Relaxed structures: Fe3Se4

In Fe3Se4, one Fe atom in 12 was replaced by Al, Ni or Cu. All runs used one cell of 28 atoms, in which the atoms and the lattice relaxed.

Fe3Se4 (R-3), spin-polarized, relaxed in PBEsol:
{"group": "R-3", "cell": {"a": 9.014, "c": 10.159}, "sites": [["Fe", "18f", 0.016, 0.1721, 0.3923], ["Se", "6c", 0, 0, 0.2155], ["Se", "18f", 0.012, 0.3834, 0.2545]]}

Fe3Se4 (R-3), spin-polarized, relaxed in r2SCAN (doubtful):
{"group": "R-3", "cell": {"a": 9.377, "c": 10.834}, "sites": [["Fe", "18f", 0.0142, 0.1653, 0.3868], ["Se", "6c", 0, 0, 0.2138], ["Se", "18f", 0.0234, 0.3848, 0.2464]]}

Al substituting for Fe in Fe3Se4 (R-3), 1 in 12, spin-polarized, relaxed in PBEsol:
28
Lattice="4.4843 -2.5925 6.8178 -4.5452 -2.6275 6.8447 -0.0001 -5.2285 -6.8344" pbc="T T T"
Se 0.029 -5.366 -4.719
Al -0.598 -3.907 -2.874
Fe -0.893 -6.488 -2.828
Fe 1.501 -5.35 -2.841
Se -1.648 -7.428 -0.82
Se 2.704 -5.505 -0.837
Se -1.143 -2.738 -0.765
Fe 0.602 -6.555 -0.615
Fe 0.878 -3.976 -0.576
Fe -1.572 -5.128 -0.511
Se -0.012 -5.194 1.188
Se 2.845 -4.759 2.534
Se -1.148 -7.921 2.592
Se -1.816 -2.932 2.633
Se 1.094 -2.466 4.218
Se 1.674 -7.577 4.259
Se -2.807 -5.606 4.261
Se -0.03 -5.196 5.65
Fe -0.921 -6.45 7.394
Fe -0.675 -3.851 7.43
Fe 1.44 -5.352 7.453
Se -2.753 -4.91 7.626
Se 1.04 -7.73 7.678
Se 1.554 -2.999 7.653
Fe -1.538 -5.067 9.634
Fe 0.597 -6.591 9.673
Fe 0.801 -3.997 9.665
Se -0.057 -5.242 11.438

Al substituting for Fe in Fe3Se4 (R-3), 1 in 12, spin-polarized, relaxed in r2SCAN (doubtful):
28
Lattice="4.8488 -2.8805 7.364 -4.6495 -2.7981 7.2648 -0.028 -5.4572 -7.2298" pbc="T T T"
Se 0.029 -5.518 -4.771
Fe -0.839 -6.803 -2.919
Fe 1.587 -5.684 -2.924
Se -1.523 -7.906 -0.832
Se 2.894 -5.837 -0.818
Se -1.089 -3.024 -0.819
Fe -1.399 -5.489 -0.581
Fe 0.937 -4.41 -0.577
Fe 0.733 -6.964 -0.422
Se 0.013 -5.553 1.358
Se 3.032 -5.026 2.727
Se -1.96 -3.004 2.731
Se -1.047 -8.484 2.806
Al 4.059 -6.658 4.156
Se -3.077 -6.06 4.616
Se 2.109 -8.139 4.731
Se 1.25 -2.616 4.656
Se 0.211 -5.643 6.093
Fe -0.688 -6.894 7.909
Fe 1.694 -5.755 7.942
Fe -0.482 -4.295 7.955
Se -2.6 -5.372 8.214
Se 1.321 -8.144 8.258
Se 1.744 -3.342 8.31
Fe 0.674 -6.774 10.131
Fe -1.425 -5.387 10.366
Fe 0.996 -4.329 10.455
Se 0.092 -5.672 12.198

Ni substituting for Fe in Fe3Se4 (R-3), 1 in 12, spin-polarized, relaxed in PBEsol:
28
Lattice="4.5476 -2.6456 6.8111 -4.4921 -2.6179 6.7849 -0.0035 -5.1918 -6.7703" pbc="T T T"
Se 0.033 -5.233 -4.587
Fe -0.843 -6.422 -2.781
Fe 1.504 -5.353 -2.776
Ni -0.631 -3.805 -2.85
Se -1.592 -7.432 -0.773
Se 2.739 -5.529 -0.772
Se -1.093 -2.697 -0.798
Fe 0.66 -6.594 -0.55
Fe -1.471 -5.07 -0.571
Fe 0.877 -4.003 -0.569
Se 0.017 -5.239 1.231
Se -1.042 -7.924 2.626
Se 2.878 -4.803 2.591
Se -1.804 -2.911 2.592
Se 1.825 -7.556 4.233
Se -2.87 -5.604 4.207
Se 1.124 -2.54 4.22
Se 0.027 -5.24 5.601
Fe -0.834 -6.461 7.396
Fe 1.537 -5.388 7.389
Fe -0.58 -3.882 7.399
Se 1.127 -7.744 7.618
Se -2.683 -4.913 7.621
Se 1.671 -3.048 7.607
Fe 0.653 -6.612 9.62
Fe -1.449 -5.101 9.615
Fe 0.911 -4.028 9.618
Se 0.036 -5.244 11.405

Ni substituting for Fe in Fe3Se4 (R-3), 1 in 12, spin-polarized, relaxed in r2SCAN (doubtful):
28
Lattice="4.7945 -2.8325 7.2516 -4.6789 -2.7532 7.205 0.011 -5.3957 -7.1548" pbc="T T T"
Se 0.009 -5.372 -4.702
Ni -0.725 -3.898 -3.016
Fe -0.823 -6.657 -2.88
Fe 1.542 -5.578 -2.896
Se -1.103 -2.911 -0.891
Se -1.511 -7.743 -0.825
Se 2.832 -5.729 -0.841
Fe 0.87 -4.28 -0.652
Fe -1.447 -5.314 -0.645
Fe 0.793 -6.968 -0.457
Se 0.047 -5.492 1.268
Se 3.154 -5.049 2.746
Se -1.906 -2.968 2.694
Se -1.091 -8.414 2.775
Se -3.15 -5.937 4.509
Se 1.2 -2.594 4.54
Se 2.065 -7.954 4.58
Se 0.078 -5.53 5.95
Fe 1.593 -5.697 7.812
Fe -0.572 -4.149 7.81
Fe -0.691 -6.736 7.887
Se 1.308 -8.092 8.172
Se -2.681 -5.32 8.17
Se 1.705 -3.28 8.176
Fe 0.7 -6.828 10.216
Fe -1.462 -5.391 10.301
Fe 0.966 -4.324 10.277
Se 0.075 -5.533 12.147

Cu substituting for Fe in Fe3Se4 (R-3), 1 in 12, spin-polarized, relaxed in PBEsol:
28
Lattice="4.539 -2.6355 6.8214 -4.5064 -2.6188 6.8063 -0.0017 -5.1987 -6.7923" pbc="T T T"
Se 0.079 -5.333 -4.67
Cu -0.587 -3.806 -2.894
Fe -0.847 -6.421 -2.81
Fe 1.515 -5.353 -2.805
Se -1.593 -7.428 -0.791
Se 2.728 -5.515 -0.785
Se -1.13 -2.706 -0.764
Fe 0.649 -6.582 -0.563
Fe -1.507 -5.074 -0.553
Fe 0.876 -3.983 -0.567
Se 0.008 -5.225 1.221
Se -1.057 -7.92 2.621
Se 2.86 -4.777 2.566
Se -1.82 -2.919 2.613
Se 1.786 -7.587 4.243
Se -2.807 -5.584 4.239
Se 1.126 -2.526 4.233
Se 0.011 -5.226 5.622
Fe -0.859 -6.456 7.401
Fe 1.513 -5.379 7.428
Fe -0.603 -3.868 7.416
Se -2.704 -4.891 7.637
Se 1.644 -3.037 7.636
Se 1.102 -7.745 7.65
Fe -1.475 -5.089 9.634
Fe 0.638 -6.623 9.658
Fe 0.882 -4.032 9.652
Se 0.004 -5.256 11.43

Cu substituting for Fe in Fe3Se4 (R-3), 1 in 12, spin-polarized, relaxed in r2SCAN (doubtful):
28
Lattice="4.807 -2.872 7.2886 -4.6388 -2.7738 7.2144 0.0009 -5.3785 -7.1485" pbc="T T T"
Se 0.078 -5.479 -4.748
Cu -0.703 -3.884 -3.07
Fe -0.819 -6.704 -2.927
Fe 1.519 -5.552 -2.841
Se -1.144 -2.908 -0.857
Se -1.56 -7.796 -0.845
Se 2.773 -5.724 -0.774
Fe -1.387 -5.354 -0.606
Fe 0.908 -4.17 -0.601
Fe 0.68 -6.992 -0.442
Se 0.072 -5.447 1.297
Se 3.117 -5.064 2.723
Se -1.898 -3.012 2.695
Se -1.039 -8.467 2.836
Se -3.009 -5.909 4.549
Se 2.057 -8.083 4.648
Se 1.237 -2.596 4.563
Se 0.117 -5.581 6.001
Fe -0.515 -4.124 7.801
Fe -0.675 -6.741 7.937
Fe 1.631 -5.704 7.872
Se 1.315 -8.096 8.228
Se -2.622 -5.261 8.194
Se 1.727 -3.297 8.227
Fe 0.748 -6.948 10.334
Fe -1.347 -5.47 10.284
Fe 0.998 -4.387 10.302
Se 0.109 -5.587 12.183
